Relaxed structures: MgCdZn2O4

Films of MgCdZn2O4 with (010) faces were cut to different thicknesses. Each has the bulk's composition, and bare surfaces. Indices refer to the conventional cell of the ordered crystal (Amm2). The in-plane lattice was held at the bulk's, and all atoms relaxed.

The (010) surface of MgCdZn2O4 (Amm2), 4.0 Å film, relaxed in PBE:
8
Lattice="8.3525 0 0 0 3.3493 0 0 0 16.0015" pbc="T T F"
Zn 8.241 0 6.644
O 4.354 1.675 6.586
O 1.269 0 8.001
O 6.837 0 8.001
Cd 2.79 1.675 8.001
Mg 5.675 1.675 8.001
Zn 8.241 0 9.357
O 4.354 1.675 9.415

The (010) surface of MgCdZn2O4 (Amm2), 12.0 Å film, relaxed in PBE:
24
Lattice="8.3525 0 0 0 3.3493 0 0 0 23.9765" pbc="T T F"
O 4.659 1.675 6.559
Zn 7.912 0 6.849
Cd 2.784 1.675 7.44
O 1.275 0 7.661
Mg 5.617 1.675 8.241
O 6.765 0 8.358
Zn 0.181 0 9.481
O 4.103 1.675 9.524
Zn 4.054 0 10.547
O 0.271 1.675 10.486
O 2.624 0 11.988
O 5.519 0 11.988
Mg 1.625 1.675 11.988
Cd 6.865 1.675 11.988
Zn 4.054 0 13.43
O 0.271 1.675 13.49
Zn 0.181 0 14.495
O 4.103 1.675 14.453
O 6.765 0 15.619
Mg 5.617 1.675 15.736
O 1.275 0 16.316
Cd 2.784 1.675 16.537
Zn 7.912 0 17.128
O 4.659 1.675 17.418
